Computed properties of Pd8NiPt3 (P1)

This crystal was derived from Pd2Ni (C2/m) by replacing 75% of the Ni by Pt in an ordered pattern.

How was it computed?
The DFT code relaxed the cell in PBEsol, with the DFT code's soft PAW datasets, plane waves to 420 eV, Gaussian smearing of 0.1 eV. That geometry also served for the hybrid HSE06. A copy was also relaxed with the machine-learned potential SevenNet-l3i5.

Computing times, on virtual CPUs of a shared AMD EPYC server
Method | k-points | One run
PBEsol | 6×7×5 | 4.1 min on 2 CPUs
r2SCAN | 6×7×5 | 3.6 min on 4 CPUs
HSE06 | 6×7×5 | 7.3 min on 16 CPUs
SevenNet-l3i5 | n/a | under 1 s on 1 CPU
One run is the wall time to compute the 12-atom cell from scratch, at fixed geometry with those k-points, plus any analysis of its bands, orbitals and charges, which differs between methods.

HSE06 tends to make a metal's bands too wide and its moments too large, so a GGA is often nearer to measurement. Bulk Pd8NiPt3 was computed with parallel spins. At its relaxed geometry under PBEsol, the lower of two antiparallel starts ends about 30 meV per magnetic atom higher, and no other order was tried.

What does the calculation predict?
Method | Formation energy (eV/atom) | Spin moment per atom (μB) | Volume per atom (Å³) | Bulk modulus (GPa)
PBEsol | 0.032 | 0.30 | 14.45 | n/a
HSE06 | n/a | 0.49 | n/a | n/a
SevenNet-l3i5 | 0.000 | n/a | 15.21 | 181

It has no band gap in PBEsol, and the states at the Fermi level are mainly Pd d and Pt d. It has none in HSE06 either.

What is known of its stability?
At 0 K, SevenNet-l3i5 finds no imaginary vibration in a supercell of 48 atoms. In PBEsol it is unstable against its elements.

Where are the atoms?
Triclinic, P1 (No. 1), with a = 5.268 Å, b = 5.431 Å, c = 7.085 Å, α = 67.5°, β = 69.2°, γ = 75.1°
Pt (0.287, 0.940, 0.973), (0.282, 0.445, 0.972), (0.722, 0.056, 0.029)
Ni (0.718, 0.556, 0.029)
Pd (0.389, 0.226, 0.358), (0.388, 0.721, 0.361), (0.616, 0.777, 0.639), (0.613, 0.278, 0.636), (0.941, 0.115, 0.301), (0.940, 0.612, 0.301), (0.052, 0.884, 0.702), (0.052, 0.389, 0.700)